Relaxed structures: Mg2GeSiN4

A uniaxial stress strained Mg2GeSiN4 along [010]. Positive strain is tensile. Indices refer to the conventional cell of the ordered crystal (Pc). The atoms and the rest of the lattice relaxed, so that the only stress is the imposed one.

Mg2GeSiN4 (Pc), -1.5% uniaxial strain along [010], relaxed in PBE (VASP):
{"group": "Pc", "cell": {"a": 5.133, "b": 5.347, "c": 8.364, "beta": 127.72}, "sites": [["Ge", "2a", 0.3737, 0.1778, 0.3743], ["Mg", "2a", 0.6322, 0.3364, 0.124], ["Mg", "2a", 0.884, 0.171, 0.877], ["N", "2a", 0.0386, 0.197, 0.4037], ["N", "2a", 0.2406, 0.3631, 0.1443], ["N", "2a", 0.4415, 0.1596, 0.8456], ["N", "2a", 0.7634, 0.3029, 0.606], ["Si", "2a", 0.1238, 0.3215, 0.6251]]}

Mg2GeSiN4 (Pc), -0.75% uniaxial strain along [010], relaxed in PBE (VASP):
{"group": "Pc", "cell": {"a": 5.13, "b": 5.388, "c": 8.344, "beta": 127.79}, "sites": [["Ge", "2a", 0.3737, 0.1778, 0.3741], ["Mg", "2a", 0.6323, 0.3378, 0.1238], ["Mg", "2a", 0.8846, 0.1699, 0.8772], ["N", "2a", 0.0382, 0.1961, 0.4035], ["N", "2a", 0.2403, 0.3648, 0.1443], ["N", "2a", 0.4415, 0.1582, 0.8457], ["N", "2a", 0.7633, 0.3037, 0.6061], ["Si", "2a", 0.124, 0.3214, 0.6252]]}

Mg2GeSiN4 (Pc), +0.75% uniaxial strain along [010], relaxed in PBE (VASP):
{"group": "Pc", "cell": {"a": 5.122, "b": 5.469, "c": 8.306, "beta": 127.92}, "sites": [["Ge", "2a", 0.3736, 0.1777, 0.3738], ["Mg", "2a", 0.6326, 0.3403, 0.1235], ["Mg", "2a", 0.8859, 0.1678, 0.8777], ["N", "2a", 0.0373, 0.1948, 0.403], ["N", "2a", 0.2396, 0.368, 0.1441], ["N", "2a", 0.4415, 0.1554, 0.846], ["N", "2a", 0.7631, 0.305, 0.6064], ["Si", "2a", 0.1243, 0.321, 0.6254]]}

Mg2GeSiN4 (Pc), +1.5% uniaxial strain along [010], relaxed in PBE (VASP):
{"group": "Pc", "cell": {"a": 5.118, "b": 5.51, "c": 8.288, "beta": 127.97}, "sites": [["Ge", "2a", 0.3736, 0.1777, 0.3736], ["Mg", "2a", 0.6329, 0.3415, 0.1233], ["Mg", "2a", 0.8866, 0.1668, 0.8779], ["N", "2a", 0.0368, 0.1941, 0.4028], ["N", "2a", 0.2393, 0.3695, 0.1441], ["N", "2a", 0.4414, 0.1542, 0.8462], ["N", "2a", 0.7629, 0.3056, 0.6066], ["Si", "2a", 0.1244, 0.3208, 0.6255]]}

Mg2GeSiN4 (Pc), +1.5% uniaxial strain along [010], other dimensions held, relaxed in PBE (VASP):
{"group": "Pc", "cell": {"a": 5.126, "b": 5.51, "c": 8.325, "beta": 127.86}, "sites": [["Ge", "2a", 0.3737, 0.178, 0.3737], ["Mg", "2a", 0.6332, 0.3411, 0.1235], ["Mg", "2a", 0.8867, 0.1672, 0.8777], ["N", "2a", 0.0374, 0.1948, 0.4032], ["N", "2a", 0.2393, 0.3691, 0.1444], ["N", "2a", 0.4406, 0.1545, 0.8457], ["N", "2a", 0.7627, 0.305, 0.6062], ["Si", "2a", 0.1244, 0.3206, 0.6255]]}
